Relaxed structures: Ga3AlB11P15

A second Al atom was put on B sites at different distances from the first, in Al-doped GaB4P5. All runs used one cell of 30 atoms, in which the atoms and the lattice relaxed.

Ga3AlB11P15 (P1), relaxed in HSE06 (our DFT code):
30
Lattice="3.3546 0.0006 -4.7648 -6.7138 -0.0001 -4.7679 -1.6767 8.505 2.3817" pbc="T T T"
P -1.669 0.012 -7.996
B -4.979 1.841 -7.133
B -1.733 1.845 -7.133
Ga -5.011 8.481 -7.134
P -3.356 1.976 -6.036
P -3.375 5.137 -6.036
P -0.207 1.941 -5.9
Ga -3.395 0.001 -4.803
B -6.675 3.539 -4.75
B -0.016 3.526 -4.791
B -3.381 3.561 -4.829
B -3.355 6.7 -4.756
P -1.697 3.582 -3.736
P -5.051 6.566 -3.671
P -1.66 6.558 -3.666
P 1.683 3.42 -3.626
P -5.027 3.456 -3.604
P 1.681 0.023 -3.255
Al -1.681 1.735 -2.398
B -5.029 5.037 -2.399
B 1.677 5.031 -2.419
B -1.685 5.055 -2.408
Ga -1.658 8.464 -2.399
P -3.341 5.052 -1.266
P 0 5.107 -1.258
P 0.199 1.964 -1.14
P -3.367 8.195 -0.985
B -3.356 6.541 -0.005
B -0.004 6.685 -0.017
P -1.682 6.552 1.096

Ga3AlB11P15 (P1), relaxed in PBEsol (our DFT code):
30
Lattice="3.3463 0 -4.7538 -6.697 -0.0004 -4.7569 -1.6728 8.4902 2.377" pbc="T T T"
P -1.664 0.013 -7.973
B -4.968 1.838 -7.118
B -1.729 1.841 -7.119
Ga -5 8.467 -7.119
P -3.348 1.976 -6.023
P -3.367 5.13 -6.022
P -0.21 1.936 -5.882
Ga -3.39 0.003 -4.798
B -0.014 3.519 -4.776
B -3.374 3.558 -4.816
B -6.659 3.538 -4.735
B -3.346 6.691 -4.744
P -1.694 3.579 -3.728
P -1.654 6.543 -3.658
P -5.04 6.553 -3.663
P 1.679 3.414 -3.618
P -5.014 3.45 -3.594
P 1.677 0.025 -3.242
Al -1.677 1.722 -2.397
B -5.016 5.029 -2.39
B -1.68 5.044 -2.398
B 1.672 5.021 -2.411
Ga -1.647 8.447 -2.399
P -3.331 5.039 -1.263
P -0.001 5.099 -1.254
P 0.201 1.964 -1.133
P -3.358 8.168 -0.991
B -3.347 6.524 -0.003
B -0.005 6.676 -0.018
P -1.678 6.541 1.094

Ga3AlB11P15 (P1), relaxed in r2SCAN (our DFT code):
30
Lattice="3.3641 0.0003 -4.7755 -6.7316 0.0001 -4.7778 -1.6818 8.5189 2.3872" pbc="T T T"
P -1.675 0.01 -8.025
B -4.993 1.84 -7.147
B -1.737 1.842 -7.146
Ga -5.026 8.497 -7.148
P -3.365 1.968 -6.046
P -3.384 5.144 -6.048
P -0.203 1.935 -5.912
B -6.692 3.539 -4.761
B -0.018 3.528 -4.803
B -3.388 3.562 -4.84
B -3.363 6.714 -4.767
P -1.702 3.586 -3.74
P -5.064 6.583 -3.676
P -1.664 6.578 -3.671
P 1.688 3.425 -3.633
P -5.041 3.46 -3.609
P 1.686 0.022 -3.273
Al -1.685 1.738 -2.401
B -5.042 5.048 -2.406
B 1.682 5.043 -2.425
B -1.69 5.067 -2.415
Ga -5.085 8.517 -2.423
Ga -1.664 8.478 -2.401
P -3.35 5.062 -1.266
P 0 5.116 -1.259
P 0.196 1.959 -1.142
P -3.376 8.217 -0.995
B -3.365 6.561 -0.006
B -0.003 6.699 -0.016
P -1.686 6.572 1.102

Ga3AlB11P15 (P1), relaxed in SOGGA (VASP):
30
Lattice="3.3351 -0.0003 -4.7399 -6.6748 -0.0005 -4.7431 -1.6673 8.4696 2.3706" pbc="T T T"
P -1.658 0.014 -7.947
B -4.952 1.835 -7.099
B -1.724 1.838 -7.101
Ga -4.984 8.446 -7.1
P -3.337 1.976 -6.005
P -3.357 5.12 -6.005
P -0.212 1.931 -5.863
Ga -3.381 0.006 -4.788
B -0.011 3.51 -4.759
B -3.364 3.552 -4.8
B -6.639 3.534 -4.719
B -3.335 6.675 -4.729
P -1.688 3.571 -3.718
P -5.023 6.535 -3.652
P -4.997 3.443 -3.583
P 1.673 3.406 -3.607
P -1.648 6.523 -3.647
P 1.671 0.026 -3.229
Al -1.672 1.712 -2.394
B -4.999 5.016 -2.379
B -1.674 5.028 -2.388
B 1.666 5.008 -2.402
Ga -1.638 8.425 -2.396
P -3.319 5.024 -1.26
P -0.001 5.088 -1.251
P 0.202 1.963 -1.127
P -3.347 8.139 -0.992
B -3.336 6.502 -0.002
B -0.005 6.661 -0.018
P -1.673 6.524 1.091

Ga3AlB11P15 (P1), relaxed in r2SCAN+D3(BJ) (our DFT code):
30
Lattice="3.349 0.0003 -4.7552 -6.7018 -0.0001 -4.7577 -1.6742 8.485 2.3773" pbc="T T T"
P -1.668 0.01 -7.989
B -4.971 1.832 -7.118
B -1.729 1.836 -7.117
Ga -5.004 8.462 -7.12
P -3.35 1.963 -6.021
P -3.369 5.124 -6.022
P -0.203 1.929 -5.887
Ga -3.389 0 -4.793
B -3.374 3.549 -4.818
B -0.016 3.514 -4.78
B -6.663 3.527 -4.74
B -3.348 6.688 -4.746
P -1.694 3.571 -3.724
P -1.656 6.55 -3.655
P -5.042 6.556 -3.66
P -5.018 3.446 -3.594
P 1.681 3.411 -3.618
P 1.678 0.022 -3.257
Al -1.678 1.728 -2.392
B -5.02 5.028 -2.394
B -1.682 5.045 -2.403
B 1.674 5.022 -2.413
Ga -1.655 8.445 -2.393
P -3.334 5.041 -1.261
P 0 5.096 -1.253
P 0.196 1.953 -1.136
P -3.361 8.181 -0.991
B -3.35 6.532 -0.005
B -0.003 6.673 -0.017
P -1.679 6.544 1.097

Ga3Al2B10P15 (P1), close pair, relaxed in HSE06 (our DFT code):
30
Lattice="3.4115 0.0016 -4.8655 -6.8272 -0.0021 -4.8683 -1.7027 8.5532 2.4321" pbc="T T T"
P -1.728 0.038 -8.218
B -5.07 1.831 -7.302
B -1.763 1.844 -7.275
B -5.073 5.064 -7.319
P -3.44 1.96 -6.201
P -3.432 5.166 -6.175
P -0.184 1.943 -6.07
B -3.476 3.536 -4.988
Ga -3.429 0.026 -4.866
Ga 0.029 0.006 -4.875
B -0.055 3.488 -4.9
B -3.436 6.787 -4.905
B -6.737 3.531 -4.8
B -6.777 6.751 -4.817
P -1.778 3.378 -3.96
P -1.707 6.784 -3.872
P 1.709 3.435 -3.694
P -5.106 6.643 -3.703
P -5.102 3.452 -3.65
P 1.715 0.011 -3.336
Al -1.698 1.706 -2.439
B -5.154 5.07 -2.433
Al -1.698 5.05 -2.424
Ga -8.522 8.549 -2.438
P 0.205 1.994 -1.181
P -3.586 5.077 -1.162
P 0.202 5.142 -1.132
P -3.379 8.248 -1.033
B -3.426 6.629 -0.004
P -1.708 6.595 1.128

Ga3Al2B10P15 (P1), close pair, relaxed in PBEsol (our DFT code):
30
Lattice="3.4033 0.0011 -4.854 -6.8125 -0.0031 -4.8581 -1.6981 8.5336 2.4275" pbc="T T T"
P -1.727 0.039 -8.198
B -5.061 1.826 -7.289
B -1.76 1.838 -7.259
B -5.062 5.051 -7.302
P -3.435 1.958 -6.19
P -3.426 5.156 -6.163
P -0.188 1.936 -6.053
B -3.474 3.531 -4.978
Ga -6.806 -0.003 -4.865
Ga -3.422 0.03 -4.856
Ga 0.034 0.003 -4.868
B -0.052 3.478 -4.885
B -3.43 6.773 -4.895
B -6.724 3.526 -4.784
B -6.762 6.74 -4.805
P -1.78 3.363 -3.958
P -1.704 6.767 -3.866
P 1.703 3.427 -3.686
P -5.094 6.628 -3.693
P -5.09 3.444 -3.639
P 1.711 0.012 -3.325
Al -1.693 1.694 -2.433
Al -1.692 5.03 -2.415
B -5.143 5.059 -2.425
P 0.208 1.997 -1.175
P -3.582 5.061 -1.157
P 0.208 5.133 -1.124
P -3.367 8.218 -1.035
B -3.415 6.607 -0.002
P -1.704 6.578 1.125

Ga3Al2B10P15 (P1), close pair, relaxed in r2SCAN (our DFT code):
30
Lattice="3.4216 0.0015 -4.8754 -6.8455 -0.002 -4.877 -1.7078 8.5697 2.437" pbc="T T T"
P -1.731 0.036 -8.244
B -5.083 1.829 -7.313
B -1.766 1.841 -7.288
B -5.086 5.077 -7.332
P -3.448 1.954 -6.209
P -3.44 5.174 -6.186
P -0.181 1.94 -6.08
B -3.48 3.537 -4.997
Ga -3.439 0.022 -4.874
Ga 0.028 0.007 -4.882
B -0.061 3.493 -4.913
B -3.442 6.804 -4.913
B -6.753 3.532 -4.811
B -6.794 6.766 -4.828
P -1.782 3.389 -3.959
P -1.711 6.805 -3.874
P 1.715 3.44 -3.699
P -5.117 3.456 -3.655
P -5.121 6.662 -3.709
P 1.72 0.01 -3.354
Al -1.703 1.711 -2.442
B -5.168 5.082 -2.437
Al -1.703 5.068 -2.429
Ga -8.545 8.565 -2.439
P 0.202 1.986 -1.182
P -3.592 5.09 -1.164
P 0.198 5.15 -1.135
P -3.39 8.274 -1.043
B -3.439 6.651 -0.007
P -1.713 6.615 1.134

Ga3Al2B10P15 (P1), close pair, relaxed in SOGGA (VASP):
30
Lattice="3.3916 0.0008 -4.8398 -6.7911 -0.0035 -4.8453 -1.6922 8.5096 2.4209" pbc="T T T"
P -1.723 0.041 -8.174
B -5.047 1.821 -7.273
B -5.047 5.035 -7.282
B -1.756 1.834 -7.24
P -3.427 1.957 -6.175
P -3.417 5.144 -6.146
P -0.19 1.93 -6.034
B -3.47 3.525 -4.964
Ga 0.038 0 -4.858
B -0.048 3.466 -4.866
B -3.422 6.754 -4.882
Ga -3.41 0.035 -4.843
B -6.706 3.52 -4.766
B -6.742 6.724 -4.79
P -1.777 3.347 -3.953
P -1.699 6.745 -3.858
P 1.696 3.419 -3.677
P -5.077 6.61 -3.681
P -5.073 3.436 -3.628
P 1.705 0.013 -3.313
Al -1.688 1.683 -2.427
B -5.126 5.044 -2.416
Al -1.684 5.008 -2.407
P 0.209 1.997 -1.17
P -3.572 5.043 -1.153
P 0.212 5.121 -1.117
P -3.353 8.187 -1.034
Ga 0.005 0.002 -0.011
B -3.401 6.583 0.001
P -1.699 6.558 1.121

Ga3Al2B10P15 (P1), close pair, relaxed in r2SCAN+D3(BJ) (our DFT code):
30
Lattice="3.4058 0.0014 -4.8545 -6.8148 -0.0022 -4.8567 -1.6999 8.5339 2.4268" pbc="T T T"
P -1.724 0.037 -8.208
B -5.061 1.822 -7.284
B -1.758 1.834 -7.258
B -5.064 5.055 -7.302
P -3.433 1.948 -6.184
P -3.426 5.153 -6.16
P -0.18 1.932 -6.054
B -3.468 3.525 -4.975
Ga -3.424 0.024 -4.855
Ga 0.03 0.006 -4.863
B -0.056 3.478 -4.889
B -3.428 6.775 -4.893
B -6.725 3.519 -4.789
B -6.765 6.739 -4.807
P -1.775 3.373 -3.944
P -1.703 6.775 -3.858
P 1.706 3.426 -3.684
P -5.098 6.633 -3.692
P -5.093 3.442 -3.639
P 1.712 0.01 -3.338
Al -1.694 1.702 -2.432
Al -1.695 5.043 -2.418
B -5.144 5.061 -2.426
Ga -8.507 8.529 -2.432
P 0.202 1.981 -1.176
P -3.577 5.067 -1.159
P 0.199 5.13 -1.13
P -3.373 8.236 -1.038
B -3.421 6.62 -0.005
P -1.705 6.587 1.129

Ga3Al2B10P15 (P1), far pair, relaxed in HSE06 (our DFT code):
30
Lattice="3.4061 -0.002 -4.8415 -6.8239 0.0122 -4.8497 -1.715 8.5826 2.4158" pbc="T T T"
Ga -3.376 0.01 -9.65
P -1.677 0.008 -8.145
B -1.769 1.809 -7.26
B -5.059 1.858 -7.246
P -3.397 1.997 -6.162
P -0.216 1.962 -6.016
P -3.635 5.194 -6.003
Ga -3.446 0.068 -4.867
B -6.804 3.53 -4.88
B -3.452 3.55 -4.916
B 0.016 3.521 -4.824
B -3.45 6.815 -4.833
P -5.186 6.847 -3.858
P -5.114 3.287 -3.784
P -1.726 3.616 -3.797
P 1.718 3.425 -3.658
P -1.699 6.622 -3.72
P 1.679 0.053 -3.364
Al -1.732 1.736 -2.467
Ga -1.72 8.557 -2.464
Al -5.119 5.101 -2.405
B -1.667 5.103 -2.434
B 1.655 5.082 -2.445
P -0.006 5.153 -1.293
P 0.169 1.952 -1.213
P -3.203 5.096 -1.143
P -3.431 8.256 -1.024
B -0.045 6.802 -0.077
B -3.371 6.635 0.052
P -1.692 6.651 1.149

Ga3Al2B10P15 (P1), far pair, relaxed in PBEsol (our DFT code):
30
Lattice="3.3979 -0.0029 -4.8288 -6.8084 0.0142 -4.8377 -1.7134 8.5655 2.4093" pbc="T T T"
Ga -3.365 0.012 -9.625
P -1.67 0.011 -8.117
B -1.767 1.808 -7.242
B -5.047 1.855 -7.227
P -3.389 2 -6.147
P -0.221 1.96 -5.998
P -3.636 5.189 -5.984
Ga -3.441 0.075 -4.857
B -6.792 3.53 -4.866
B -3.445 3.547 -4.902
B 0.017 3.511 -4.806
B -3.443 6.805 -4.818
P -5.18 6.84 -3.853
P -5.104 3.277 -3.778
P -1.724 3.613 -3.79
P -1.696 6.604 -3.712
P 1.715 3.417 -3.648
P 1.673 0.055 -3.354
Al -1.732 1.723 -2.469
Ga -1.714 8.54 -2.467
Al -5.108 5.093 -2.395
B -1.664 5.09 -2.425
B 1.648 5.071 -2.439
P -0.008 5.143 -1.29
P 0.168 1.951 -1.21
P -3.188 5.082 -1.137
P -3.425 8.225 -1.032
B -0.051 6.79 -0.082
B -3.366 6.617 0.054
P -1.689 6.639 1.146

Ga3Al2B10P15 (P1), far pair, relaxed in r2SCAN (our DFT code):
30
Lattice="3.4156 -0.0017 -4.8516 -6.8421 0.0112 -4.8593 -1.7187 8.5983 2.4211" pbc="T T T"
P -1.684 0.006 -8.173
B -1.772 1.807 -7.274
B -5.073 1.856 -7.26
Ga -5.104 8.607 -7.249
P -3.406 1.991 -6.172
P -0.211 1.956 -6.027
P -3.64 5.202 -6.016
Ga -3.455 0.064 -4.874
B -6.819 3.529 -4.89
B -3.461 3.551 -4.926
B 0.015 3.526 -4.836
B -3.46 6.83 -4.844
P -5.198 6.863 -3.861
P -5.127 3.295 -3.787
P -1.73 3.619 -3.8
P 1.723 3.43 -3.665
P -1.702 6.643 -3.724
P 1.685 0.051 -3.381
Al -1.735 1.741 -2.468
Ga -1.724 8.573 -2.464
Al -5.132 5.114 -2.412
B -1.672 5.116 -2.439
B 1.661 5.095 -2.45
P -0.005 5.162 -1.294
P 0.168 1.947 -1.214
P -3.215 5.108 -1.146
P -3.44 8.281 -1.033
B -0.042 6.818 -0.075
B -3.38 6.655 0.048
P -1.697 6.671 1.153

Ga3Al2B10P15 (P1), far pair, relaxed in SOGGA (VASP):
30
Lattice="3.3868 -0.0034 -4.8142 -6.7867 0.0159 -4.8233 -1.7096 8.5434 2.4016" pbc="T T T"
Ga -3.352 0.015 -9.597
P -1.663 0.014 -8.087
B -1.762 1.806 -7.221
B -5.031 1.853 -7.205
P -3.378 2.001 -6.128
P -0.224 1.957 -5.979
P -3.631 5.179 -5.963
B -6.773 3.527 -4.85
B -3.433 3.542 -4.885
Ga -3.433 0.081 -4.844
B 0.019 3.5 -4.787
B -3.431 6.789 -4.801
P -5.088 3.268 -3.77
P -1.72 3.606 -3.78
P -5.169 6.827 -3.843
P -1.692 6.583 -3.702
P 1.71 3.408 -3.636
P 1.667 0.057 -3.343
Al -1.729 1.712 -2.468
Ga -1.708 8.518 -2.466
Al -5.092 5.081 -2.385
B -1.659 5.074 -2.416
B 1.641 5.056 -2.432
P -0.01 5.13 -1.287
P 0.167 1.949 -1.206
P -3.174 5.065 -1.131
P -3.415 8.192 -1.035
B -0.055 6.773 -0.087
B -3.357 6.595 0.057
P -1.684 6.621 1.142

Ga3Al2B10P15 (P1), far pair, relaxed in r2SCAN+D3(BJ) (our DFT code):
30
Lattice="3.4002 -0.002 -4.8306 -6.8115 0.0118 -4.8384 -1.7117 8.5631 2.4105" pbc="T T T"
Ga -3.37 0.009 -9.63
P -1.675 0.007 -8.136
B -5.05 1.849 -7.229
B -1.765 1.801 -7.243
P -3.39 1.985 -6.145
P -0.212 1.95 -6.001
P -3.626 5.182 -5.99
Ga -3.439 0.067 -4.855
B -6.791 3.519 -4.868
B -3.445 3.538 -4.904
B 0.016 3.51 -4.813
B -3.444 6.802 -4.822
P -5.105 3.282 -3.771
P -1.723 3.605 -3.784
P -5.176 6.836 -3.845
P -1.695 6.614 -3.708
P 1.716 3.416 -3.649
P 1.677 0.051 -3.366
Al -1.729 1.731 -2.46
Ga -1.716 8.538 -2.457
Al -5.109 5.093 -2.4
B -1.665 5.094 -2.427
B 1.653 5.073 -2.44
P -0.006 5.142 -1.289
P 0.166 1.941 -1.209
P -3.199 5.085 -1.141
P -3.425 8.243 -1.029
B -0.044 6.79 -0.077
B -3.366 6.626 0.05
P -1.689 6.643 1.148

GaB4P5 (P1), relaxed in HSE06 (our DFT code):
30
Lattice="3.3066 0.0004 -4.7296 -6.613 -0.0002 -4.7295 -1.6528 8.3589 2.3645" pbc="T T T"
P -1.652 0.001 -7.959
B -1.653 1.789 -7.094
P -3.307 1.915 -5.991
P 0 1.914 -5.991
P -3.304 5.014 -5.963
B -3.306 3.435 -4.75
B 0.002 3.436 -4.75
B -3.304 6.572 -4.725
P -4.958 3.348 -3.6
P -1.652 3.347 -3.602
P 1.654 3.349 -3.602
P -4.961 6.442 -3.628
P -1.651 6.441 -3.626
P -1.656 -0.001 -3.234
B -1.653 1.79 -2.363
B 1.654 1.787 -2.367
B -4.959 4.924 -2.385
B -1.655 4.92 -2.385
B 1.654 4.923 -2.382
Ga -4.959 8.356 -2.378
Ga -1.655 8.357 -2.379
P 0.001 1.92 -1.262
P -3.307 5.009 -1.239
P -0.004 5.014 -1.238
P 0.003 8.357 -0.871
Ga 0.002 0.003 -0.012
B 0.001 3.44 -0.02
B -3.306 6.569 0
B -0.002 6.572 0.003
P -1.654 6.445 1.107

GaB4P5 (P1), relaxed in PBEsol (our DFT code):
30
Lattice="3.2977 0.0005 -4.7169 -6.596 -0.0001 -4.7172 -1.6484 8.3395 2.3579" pbc="T T T"
B -4.947 1.784 -7.074
B -1.649 1.784 -7.076
P -3.297 1.914 -5.977
P 0 1.916 -5.977
P -3.297 5 -5.951
P -3.297 8.339 -5.579
Ga -3.298 0 -4.732
Ga -0.001 0.001 -4.731
B -3.298 3.43 -4.735
B 0.001 3.432 -4.735
B -3.297 6.555 -4.715
P -4.948 3.34 -3.594
P -1.649 3.34 -3.595
P 1.65 3.339 -3.593
P -4.948 6.425 -3.618
P -1.648 6.427 -3.616
P -1.65 0.002 -3.22
P 1.649 0 -3.22
B -1.648 1.785 -2.358
B -4.946 4.909 -2.377
B -1.649 4.909 -2.377
B 1.65 4.908 -2.376
P 0 1.913 -1.258
P -3.298 5.001 -1.235
P 0.001 5.002 -1.236
Ga 0.001 0 -0.014
B 0 3.431 -0.02
B -3.298 6.557 0
B -0.001 6.556 0.001
P -1.65 6.425 1.101

GaB4P5 (P1), relaxed in r2SCAN+D3(BJ) (our DFT code):
30
Lattice="3.299 0.0001 -4.7158 -6.5978 -0.0004 -4.7157 -1.649 8.3342 2.358" pbc="T T T"
B -4.947 1.779 -7.072
B -1.65 1.78 -7.073
P -3.298 1.905 -5.969
P 0 1.904 -5.972
P -3.297 4.997 -5.948
P -3.298 8.333 -5.587
Ga -3.299 0.001 -4.725
Ga 0 0 -4.727
B -3.299 3.424 -4.733
B 0 3.425 -4.737
B -6.598 6.553 -4.713
B -3.3 6.553 -4.713
P -4.948 3.337 -3.59
P -1.648 3.337 -3.591
P 1.649 3.335 -3.593
P -4.948 6.43 -3.613
P -1.65 6.431 -3.614
P -1.65 0 -3.231
B -1.649 1.78 -2.357
B -4.948 4.911 -2.378
B -1.648 4.911 -2.379
B 1.65 4.909 -2.378
P 0 1.903 -1.255
P -3.298 4.998 -1.234
P -0.001 4.997 -1.232
P 0 8.333 -0.873
Ga -0.001 0 -0.009
B 0.001 3.423 -0.019
B -3.298 6.554 0.002
P -1.649 6.431 1.104
